Relaxed structures: In4TeSe2S

In In4TeSe2S, one In atom in 16 (site 2 of 4) was replaced by Al, Zn or Sn. All runs used one cell of 32 atoms, in which the atoms and the lattice relaxed.

Al substituting for In (site 2 of 4) in In4TeSe2S (P3m1), 1 in 16, relaxed in PBE+D3(BJ) (VASP):
{"group": "P3m1", "cell": {"a": 8.104, "c": 16.729}, "sites": [["Al", "1a", 0, 0, 0.8528], ["In", "1a", 0, 0, 0.6922], ["In", "1b", "1/3", "2/3", 0.1566], ["In", "1b", "1/3", "2/3", 0.3242], ["In", "3d", 0.001, 0.5005, 0.675], ["In", "3d", 0.0062, 0.5031, 0.8409], ["In", "3d", 0.3337, 0.1669, 0.3242], ["In", "3d", 0.3337, 0.1669, 0.1568], ["S", "1a", 0, 0, 0.0928], ["S", "3d", 0.5002, 0.0004, 0.0921], ["Se", "1a", 0, 0, 0.4004], ["Se", "1b", "1/3", "2/3", 0.9212], ["Se", "3d", 0.3196, 0.1598, 0.9138], ["Se", "3d", 0.5001, 0.0002, 0.4009], ["Te", "1b", "1/3", "2/3", 0.5823], ["Te", "3d", 0.322, 0.161, 0.5887]]}

Zn substituting for In (site 2 of 4) in In4TeSe2S (P3m1), 1 in 16, relaxed in PBE+D3(BJ) (VASP):
{"group": "P3m1", "cell": {"a": 8.094, "c": 16.632}, "sites": [["In", "1a", 0, 0, 0.6954], ["In", "1b", "1/3", "2/3", 0.1554], ["In", "1b", "1/3", "2/3", 0.3241], ["In", "3d", 0.3337, 0.1669, 0.1545], ["In", "3d", 0.334, 0.167, 0.3231], ["In", "3d", 0.5013, 0.0025, 0.6774], ["In", "3d", 0.5015, 0.0031, 0.8449], ["S", "1a", 0, 0, 0.0909], ["S", "3d", 0.0005, 0.5003, 0.0906], ["Se", "1a", 0, 0, 0.3998], ["Se", "1b", "1/3", "2/3", 0.918], ["Se", "3d", 0.3234, 0.1617, 0.9156], ["Se", "3d", 0.5004, 0.0007, 0.4009], ["Te", "1b", "1/3", "2/3", 0.5837], ["Te", "3d", 0.3223, 0.1611, 0.5859], ["Zn", "1a", 0, 0, 0.854]]}

Sn substituting for In (site 2 of 4) in In4TeSe2S (P3m1), 1 in 16, relaxed in PBE+D3(BJ) (VASP):
{"group": "P3m1", "cell": {"a": 8.171, "c": 16.741}, "sites": [["In", "1a", 0, 0, 0.6745], ["In", "1b", "1/3", "2/3", 0.1571], ["In", "1b", "1/3", "2/3", 0.3249], ["In", "3d", 0.001, 0.5005, 0.8421], ["In", "3d", 0.3337, 0.1668, 0.3245], ["In", "3d", 0.334, 0.167, 0.1568], ["In", "3d", 0.5013, 0.0026, 0.6756], ["S", "1a", 0, 0, 0.0939], ["S", "3d", 0.0002, 0.5001, 0.0936], ["Se", "1a", 0, 0, 0.3998], ["Se", "1b", "1/3", "2/3", 0.9183], ["Se", "3d", 0.3459, 0.173, 0.9219], ["Se", "3d", 0.5002, 0.0004, 0.4004], ["Sn", "1a", 0, 0, 0.8517], ["Te", "1b", "1/3", "2/3", 0.5864], ["Te", "3d", 0.3356, 0.1678, 0.583]]}
